Relaxed structures: LiBr

Films of LiBr with (001) faces were cut to different thicknesses. Each has the bulk's composition, and bare surfaces. The in-plane lattice was held at the bulk's, and all atoms relaxed.

The (001) surface of LiBr (Fm-3m), 8.1 Å film, relaxed in PBEsol:
6
Lattice="3.8261 0 0 0 3.8261 0 0 0 18.411" pbc="T T F"
Br 0 0 6.448
Li 1.913 1.913 6.63
Li 0 0 9.206
Br 1.913 1.913 9.206
Li 1.913 1.913 11.781
Br 0 0 11.963

The (001) surface of LiBr (Fm-3m), 10.8 Å film, relaxed in PBEsol:
8
Lattice="3.8261 0 0 0 3.8261 0 0 0 21.1166" pbc="T T F"
Br 0 0 6.427
Li 1.913 1.913 6.664
Li 0 0 9.095
Br 1.913 1.913 9.231
Br 0 0 11.885
Li 1.913 1.913 12.021
Li 0 0 14.453
Br 1.913 1.913 14.69

The (001) surface of LiBr (Fm-3m), 13.5 Å film, relaxed in PBEsol:
10
Lattice="3.8261 0 0 0 3.8261 0 0 0 23.8221" pbc="T T F"
Br 0 0 6.435
Li 1.913 1.913 6.652
Li 0 0 9.133
Br 1.913 1.913 9.222
Br 0 0 11.911
Li 1.913 1.913 11.911
Br 1.913 1.913 14.6
Li 0 0 14.689
Li 1.913 1.913 17.17
Br 0 0 17.387

The (001) surface of LiBr (Fm-3m), 16.2 Å film, relaxed in PBEsol:
12
Lattice="3.8261 0 0 0 3.8261 0 0 0 26.5276" pbc="T T F"
Br 0 0 6.433
Li 1.913 1.913 6.657
Li 0 0 9.119
Br 1.913 1.913 9.226
Br 0 0 11.9
Li 1.913 1.913 11.947
Li 0 0 14.581
Br 1.913 1.913 14.628
Br 0 0 17.302
Li 1.913 1.913 17.408
Li 0 0 19.871
Br 1.913 1.913 20.095
